Crystal record: Al2Fe3Ge (R-3m)

Al2Fe3Ge was derived from Mg2Fe3Ge (R-3m) by replacing Mg by Al.

VASP relaxed the cell in PBEsol, with PBE PAW potentials (Al, Fe, Ge_d), a 500 eV cutoff, Gaussian smearing of 0.1 eV. That geometry also served for r2SCAN (GPAW). A copy was also relaxed with the machine-learned potential PET-OMat-S.

Computing times, on virtual CPUs of a shared Intel Xeon server
Method | k-points | One run
PBEsol (VASP) | 9×9×9 | not given
r2SCAN (GPAW) | 9×9×9 | 7.2 min on 6 CPUs
PET-OMat-S | n/a | under 1 s on 1 CPU
PBEsol+DMFT (w2dynamics) | 12×12×12 | not given
One run is the wall time to compute the 6-atom cell from scratch, at fixed geometry with those k-points, plus any analysis of its bands, orbitals and charges, which differs between methods. DMFT's k-points and times are for primitive cells, which can have fewer atoms, and one run covers its bands and all the iterations of its loop.

The anisotropy is the energy with the spins across an axis, as a mean over such directions, less that with them along it. Here that axis is the crystal's main axis of symmetry. It is the spin-orbit part alone, with no dipolar or shape energy, for a perfectly ordered crystal at 0 K, from the magnetic force theorem on a finer k-mesh than the one listed (in the first method, 17×17×17). In tests on 17 metals, PBEsol gave the measured sign for 16, but came within a factor of two for only 10. Bulk Al2Fe3Ge was computed with parallel spins. At its relaxed geometry under PBEsol, the lower of two antiparallel starts ends about 25 meV per magnetic atom lower, so the moment, gap and stability given are not the ground state's.

The crystal is trigonal (R-3m). Its primitive cell in POSCAR format:
Al2Fe3Ge
1.0
2.4129 1.3931 3.7453
-2.4129 1.3931 3.7453
0 -2.7862 3.7453
Al Fe Ge
2 3 1
Direct
0.3789 0.3789 0.3789
0.6211 0.6211 0.6211
0 0 0.5
0.5 0 0
0 0.5 0
0 0 0

Property | Method and value
Formation energy (eV/atom) | PBEsol gives −0.239, PET-OMat-S gives −0.159
Spin moment per atom (μB) | PBEsol gives 0.75, r2SCAN gives 0.92
Volume per atom (Å³) | PBEsol gives 12.59, PET-OMat-S gives 13.10
Magnetocrystalline anisotropy (positive for an easy axis), in meV/atom | PBEsol gives 0.135

It has no band gap in PBEsol, and the states at the Fermi level are mainly Fe d. Dynamical mean-field theory (PBEsol+DMFT in w2dynamics; U = 6.6 eV and J = 0.82 eV on Fe d) describes the paramagnet at 600 K. Such results depend on U and J. The paramagnet is a metal whose quasiparticles are damped, so its mass enhancement is rough. It has a mass enhancement of 3.1 and unscreened d moments of up to 1.2 μB.

At 0 K, PET-OMat-S finds no imaginary vibration in a supercell of 48 atoms.